Relaxed structures: BeAg2GeO4

In BeAg2GeO4, every Ag atom was replaced by Na, Cu or Au. Each began in the structure of BeAg2GeO4, and the atoms and the lattice relaxed within its symmetry.

BeAg2GeO4 (I-4), relaxed in PBEsol (our DFT code):
{"group": "I-4", "cell": {"a": 4.911, "c": 7.731}, "sites": [["Ag", "2a", 0, 0, 0], ["Ag", "2d", 0, 0.5, 0.75], ["Be", "2b", 0, 0, 0.5], ["Ge", "2c", 0, 0.5, 0.25], ["O", "8g", 0.1396, 0.2396, 0.381]]}

BeAg2GeO4 (I-4), relaxed in HSE06 (our DFT code):
{"group": "I-4", "cell": {"a": 4.957, "c": 7.723}, "sites": [["Ag", "2a", 0, 0, 0], ["Ag", "2d", 0, 0.5, 0.75], ["Be", "2b", 0, 0, 0.5], ["Ge", "2c", 0, 0.5, 0.25], ["O", "8g", 0.1327, 0.2414, 0.3803]]}

BeAg2GeO4 (I-4), relaxed in r2SCAN0 (VASP):
{"group": "I-4", "cell": {"a": 4.941, "c": 7.624}, "sites": [["Ag", "2a", 0, 0, 0], ["Ag", "2d", 0, 0.5, 0.75], ["Be", "2b", 0, 0, 0.5], ["Ge", "2c", 0, 0.5, 0.25], ["O", "8g", 0.1329, 0.2417, 0.3802]]}

BeNa2GeO4 (I-4), relaxed in PBEsol (our DFT code):
{"group": "I-4", "cell": {"a": 4.986, "c": 7.214}, "sites": [["Be", "2b", 0, 0, 0.5], ["Ge", "2c", 0, 0.5, 0.25], ["Na", "2a", 0, 0, 0], ["Na", "2d", 0, 0.5, 0.75], ["O", "8g", 0.1503, 0.2414, 0.3816]]}

BeNa2GeO4 (I-4), relaxed in HSE06 (our DFT code):
{"group": "I-4", "cell": {"a": 4.96, "c": 7.287}, "sites": [["Be", "2b", 0, 0, 0.5], ["Ge", "2c", 0, 0.5, 0.25], ["Na", "2a", 0, 0, 0], ["Na", "2d", 0, 0.5, 0.75], ["O", "8g", 0.1477, 0.2422, 0.3808]]}

BeNa2GeO4 (I-4), relaxed in r2SCAN0 (VASP):
{"group": "I-4", "cell": {"a": 4.95, "c": 7.137}, "sites": [["Be", "2b", 0, 0, 0.5], ["Ge", "2c", 0, 0.5, 0.25], ["Na", "2a", 0, 0, 0], ["Na", "2d", 0, 0.5, 0.75], ["O", "8g", 0.1495, 0.2426, 0.381]]}

BeCu2GeO4 (I-4), relaxed in PBEsol (our DFT code):
{"group": "I-4", "cell": {"a": 4.495, "c": 8.017}, "sites": [["Be", "2b", 0, 0, 0.5], ["Cu", "2a", 0, 0, 0], ["Cu", "2d", 0, 0.5, 0.75], ["Ge", "2c", 0, 0.5, 0.25], ["O", "8g", 0.1814, 0.237, 0.3815]]}

BeCu2GeO4 (I-4), relaxed in HSE06 (our DFT code):
{"group": "I-4", "cell": {"a": 4.558, "c": 7.934}, "sites": [["Be", "2b", 0, 0, 0.5], ["Cu", "2a", 0, 0, 0], ["Cu", "2d", 0, 0.5, 0.75], ["Ge", "2c", 0, 0.5, 0.25], ["O", "8g", 0.1721, 0.2395, 0.3806]]}

BeAu2GeO4 (I-4), unstable to distortion according to a learned potential, relaxed in PBEsol (our DFT code):
{"group": "I-4", "cell": {"a": 4.904, "c": 7.89}, "sites": [["Au", "2a", 0, 0, 0], ["Au", "2d", 0, 0.5, 0.75], ["Be", "2b", 0, 0, 0.5], ["Ge", "2c", 0, 0.5, 0.25], ["O", "8g", 0.1333, 0.2384, 0.3808]]}

BeAu2GeO4 (I-4), unstable to distortion according to a learned potential, relaxed in HSE06 (our DFT code):
{"group": "I-4", "cell": {"a": 4.94, "c": 7.886}, "sites": [["Au", "2a", 0, 0, 0], ["Au", "2d", 0, 0.5, 0.75], ["Be", "2b", 0, 0, 0.5], ["Ge", "2c", 0, 0.5, 0.25], ["O", "8g", 0.1276, 0.2407, 0.3802]]}

BeNa2GeO4 (I-4), held on the lattice of BeAg2GeO4, relaxed in r2SCAN (our DFT code):
{"group": "I-4", "cell": {"a": 4.955, "c": 7.67}, "sites": [["Be", "2b", 0, 0, 0.5], ["Ge", "2c", 0, 0.5, 0.25], ["Na", "2a", 0, 0, 0], ["Na", "2d", 0, 0.5, 0.75], ["O", "8g", 0.1438, 0.2426, 0.3799]]}

BeNa2GeO4 (I-4), held on the lattice of BeAg2GeO4, relaxed in PBEsol (our DFT code):
{"group": "I-4", "cell": {"a": 4.911, "c": 7.731}, "sites": [["Be", "2b", 0, 0, 0.5], ["Ge", "2c", 0, 0.5, 0.25], ["Na", "2a", 0, 0, 0], ["Na", "2d", 0, 0.5, 0.75], ["O", "8g", 0.1468, 0.2415, 0.3803]]}

BeNa2GeO4 (I-4), held on the lattice of BeAg2GeO4, relaxed in HSE06 (our DFT code):
{"group": "I-4", "cell": {"a": 4.957, "c": 7.723}, "sites": [["Be", "2b", 0, 0, 0.5], ["Ge", "2c", 0, 0.5, 0.25], ["Na", "2a", 0, 0, 0], ["Na", "2d", 0, 0.5, 0.75], ["O", "8g", 0.1416, 0.243, 0.3795]]}
